Crystal record: Na2YAgI2Br4 (P1)

This crystal was built from Na2YAgI6 (R3) by replacing 66.7% of the I by Br in an ordered pattern.

How was it computed?
PBEsol: plane-wave DFT (our DFT code), gave the structure
HSE06: hybrid DFT (our DFT code), relaxed for itself
MACE-MPA-0: machine-learned potential, relaxed for itself

Computing times, on virtual CPUs of a shared AMD EPYC server
Method | k-points | One run
PBEsol (our DFT code) | 4×4×4 | 79 s on 1 CPU
r2SCAN (our DFT code) | 4×4×4 | 65 s on 1 CPU
r2SCANh (VASP) | 2×2×2 | not given
HSE06 (our DFT code) | 2×2×2 | 58 s on 1 CPU
MACE-MPA-0 | n/a | under 1 s on 1 CPU
One run is the wall time to compute the 10-atom cell from scratch, at fixed geometry with those k-points, plus any analysis of its bands, orbitals and charges, which differs between methods. Semilocal runs correct the energies, forces and stresses of HSE06 (our DFT code) for a coarse k-mesh, and a single run's time leaves them out.

An atom moved by 0.9 Å as the cell relaxed, so its bonds may not be those that it was built with. Spin-orbit coupling is left out of the properties listed below, though the crystal holds I. The formation energy's elemental references include the Br2 molecule and the I2 molecule. The HSE06 k-mesh is coarse, which can put its gap about 0.05 eV off.

Where are the atoms?
The crystal is triclinic (P1). Its primitive cell in extended XYZ format, in Å:
10
Lattice="3.6281 1.6471 6.6623 -3.9062 1.7412 6.778 -0.0545 -4.6405 7.1051" pbc="T T T"
Na 3.322 -2.735 13.871
Na -0.091 -0.554 10.642
Y -0.005 -0.289 4.074
Ag -0.38 -1.311 15.164
Br 2.372 -0.521 12.238
Br -1.586 1.357 12.243
Br 1.366 1.443 9.051
Br 1.007 -2.984 9.42
I -1.199 -2.624 12.808
I -2.764 -0.541 8.848

What does the calculation predict?
Property | Method and value
Band gap (eV) | PBEsol gives 2.99, HSE06 gives 4.26
Formation energy (eV/atom) | PBEsol gives −1.467, HSE06 gives −1.578, MACE-MPA-0 gives −1.500
Volume per atom (Å³) | PBEsol gives 32.55, HSE06 gives 34.39, MACE-MPA-0 gives 35.43
Mean static permittivity | PBEsol gives 7.7

In PBEsol the gap is indirect; the valence edge is mainly I p and Ag d; the conduction edge is mainly Y d.

What is known of its stability?
At 0 K, PBEsol finds no imaginary vibration at the zone centre.